Computed properties of Mg2Pb2ZnSe5 (Imm2)

Mg2Pb2ZnSe5 was modelled from Mg2Cd2ZnS5 (Imm2; itself made from CdS by substitution) by replacing S by Se, then replacing Cd by Pb.

Method
PBEsol: plane-wave DFT (VASP), gave the structure
HSE06: hybrid DFT (VASP), at the PBEsol geometry
PET-MAD-S 1.6: machine-learned potential, relaxed for itself

Computing times, on virtual CPUs of a shared Intel Xeon server
Method | k-points | One run
PBEsol (VASP) | 6×6×6 | 4 min on 1 CPU
r2SCAN (VASP) | 6×6×6 | 3 min on 8 CPUs
r2SCAN-L (VASP) | 6×6×6 | 14 min on 12 CPUs
B3LYP (VASP) | 3×3×3 | 2.3 min on 12 CPUs
HSE06 (VASP) | 3×3×3 | 2.4 min on 12 CPUs
PET-MAD-S 1.6 | n/a | under 1 s on 1 CPU
One run is the wall time to compute the 10-atom cell from scratch, at fixed geometry with those k-points, plus any analysis of its bands, orbitals and charges, which differs between methods.

A machine-learned potential finds that this structure, once disturbed, distorts and gains at least 36 meV per atom. Spin-orbit coupling is left out of the properties listed below, though the crystal holds Pb.

Structure
The crystal is orthorhombic (Imm2). Its primitive cell in fractional coordinates:
a, b, c = 4.287, 4.303, 16.45 Å; α, β, γ = 97.51°, 82.51°, 90°
Mg 0.9902 0.0098 0.0196
Mg 0.2009 0.7991 0.5982
Se 0.1566 0.3434 0.6868
Se 0.7452 0.7548 0.5096
Se 0.3677 0.1323 0.2647
Se 0.9462 0.5538 0.1077
Se 0.5346 0.9654 0.9308
Zn 0.4069 0.5931 0.1862
Pb 0.5955 0.4045 0.8089
Pb 0.8063 0.1937 0.3875

Stability
At 0 K, PBEsol finds it unstable, with imaginary vibration at the zone centre (down to 35i cm⁻¹).

Properties
Band gap (eV): PBEsol gives 1.19, HSE06 gives 1.84
Formation energy (eV/atom): PBEsol gives −0.674, PET-MAD-S 1.6 gives −0.874
Volume per atom (Å³): PBEsol gives 29.82, PET-MAD-S 1.6 gives 30.29
Harmonic-mean electron mass (m_e): PBEsol gives 0.559
Highest TO phonon at Γ (cm⁻¹): PBEsol gives 301, PET-MAD-S 1.6 gives 318

In PBEsol the gap is nearly direct; the valence edge is mainly Se p.